In3Ag5Se4 (Cm)

This crystal was built from In3Cu5O4 (Cm; itself made from Cu2O by substitution) by replacing Cu by Ag, then replacing O by Se.

How was it computed?
The geometry is from PBEsol (our DFT code, 420 eV cutoff) under symmetry constraints. Values from the machine-learned potential MACE-MPA-0 follow a separate relaxation.

Computing times, on virtual CPUs of a shared Intel Xeon (Granite Rapids) server
Method | k-points | One run
PBEsol (our DFT code) | 5×5×2 | 2.8 min on 1 CPU
mBJ (VASP) | 5×5×2 | not given
MACE-MPA-0 | n/a | under 1 s on 1 CPU
One run is the wall time to compute the 12-atom cell from scratch, at fixed geometry with those k-points, plus any analysis of its bands, orbitals and charges, which differs between methods.

An atom moved by 2.2 Å as the cell relaxed, so its bonds may not be those that it was built with. The cell's proportions changed by 88% as it relaxed.

Where are the atoms?
The crystal is monoclinic (Cm). Its primitive cell in extended XYZ format, in Å:
12
Lattice="4.7282 -3.4921 -0.6841 4.7282 3.4921 -0.6841 -2.218 0 8.6068" pbc="T T T"
Se 5.231 0 0.447
Se -2.112 0 8.219
Se 3.741 0 5.129
Se 8.308 0 2.802
Ag 4.629 -1.446 2.42
Ag 7.776 0 0.184
Ag 4.629 1.446 2.42
Ag 6.273 0 4.347
Ag 1.234 0 5.055
In 1.904 0 1.981
In 0.355 -1.55 7.366
In 0.355 1.55 7.366

What does the calculation predict?
Formation energy (eV/atom): PBEsol gives −0.059, MACE-MPA-0 gives −0.118
Volume per atom (Å³): PBEsol gives 22.80, MACE-MPA-0 gives 25.69
Highest TO phonon at Γ (cm⁻¹): PBEsol gives 235, MACE-MPA-0 gives 213

It has no band gap in PBEsol.

What is known of its stability?
At 0 K, PBEsol finds it unstable, with imaginary vibration at the zone centre (down to 34i cm⁻¹).